Relaxed structures: HfW2TiO8

In HfW2TiO8, one O atom in 16 (next to 1 Hf and 2 W) was replaced by N or F. All runs used one cell of 24 atoms, in which the atoms and the lattice relaxed.

N substituting for O (next to 1 Hf and 2 W) in HfW2TiO8 (Cmmm), 1 in 16, relaxed in r2SCAN (VASP):
{"group": "Imm2", "cell": {"a": 6.675, "b": 11.848, "c": 6.896}, "sites": [["Hf", "2a", 0, 0, 0.4921], ["Hf", "2b", 0, 0.5, 0.4972], ["N", "2a", 0, 0, 0.1847], ["O", "2a", 0, 0, 0.8116], ["O", "2b", 0, 0.5, 0.1901], ["O", "2b", 0, 0.5, 0.8107], ["O", "4d", 0, 0.248, 0.2187], ["O", "4d", 0, 0.2527, 0.782], ["O", "8e", 0.2015, 0.3689, 0.4942], ["O", "8e", 0.2049, 0.1301, 0.505], ["Ti", "4d", 0, 0.25, 0.5029], ["W", "4d", 0, 0.1339, 0.0049], ["W", "4d", 0, 0.3605, 0.0001]]}

N substituting for O (next to 1 Hf and 2 W) in HfW2TiO8 (Cmmm), 1 in 16, relaxed in PBEsol (VASP):
{"group": "Imm2", "cell": {"a": 6.668, "b": 11.801, "c": 6.879}, "sites": [["Hf", "2a", 0, 0, 0.508], ["Hf", "2b", 0, 0.5, 0.5019], ["N", "2a", 0, 0, 0.8152], ["O", "2a", 0, 0, 0.1885], ["O", "2b", 0, 0.5, 0.1886], ["O", "2b", 0, 0.5, 0.8101], ["O", "4d", 0, 0.2486, 0.7822], ["O", "4d", 0, 0.2533, 0.2175], ["O", "8e", 0.2025, 0.3687, 0.5055], ["O", "8e", 0.2056, 0.1302, 0.4952], ["Ti", "4d", 0, 0.2496, 0.4974], ["W", "4d", 0, 0.1335, 0.9958], ["W", "4d", 0, 0.3614, 0.9997]]}

F substituting for O (next to 1 Hf and 2 W) in HfW2TiO8 (Cmmm), 1 in 16, relaxed in r2SCAN (VASP):
{"group": "Imm2", "cell": {"a": 6.649, "b": 11.865, "c": 6.998}, "sites": [["F", "2a", 0, 0, 0.8023], ["Hf", "2a", 0, 0, 0.4584], ["Hf", "2b", 0, 0.5, 0.4998], ["O", "2a", 0, 0, 0.1776], ["O", "2b", 0, 0.5, 0.1957], ["O", "2b", 0, 0.5, 0.8123], ["O", "4d", 0, 0.2508, 0.226], ["O", "4d", 0, 0.255, 0.7812], ["O", "8e", 0.2, 0.1261, 0.5057], ["O", "8e", 0.205, 0.3716, 0.4968], ["Ti", "4d", 0, 0.2496, 0.5067], ["W", "4d", 0, 0.1515, 0.0033], ["W", "4d", 0, 0.3616, 0.0047]]}

F substituting for O (next to 1 Hf and 2 W) in HfW2TiO8 (Cmmm), 1 in 16, relaxed in PBEsol (VASP):
{"group": "Imm2", "cell": {"a": 6.641, "b": 11.827, "c": 6.965}, "sites": [["F", "2a", 0, 0, 0.8027], ["Hf", "2a", 0, 0, 0.4595], ["Hf", "2b", 0, 0.5, 0.5008], ["O", "2a", 0, 0, 0.1764], ["O", "2b", 0, 0.5, 0.1947], ["O", "2b", 0, 0.5, 0.8131], ["O", "4d", 0, 0.2511, 0.2246], ["O", "4d", 0, 0.2552, 0.7827], ["O", "8e", 0.201, 0.1263, 0.5064], ["O", "8e", 0.2065, 0.3721, 0.4965], ["Ti", "4d", 0, 0.2499, 0.5057], ["W", "4d", 0, 0.1499, 0.0031], ["W", "4d", 0, 0.3628, 0.0046]]}
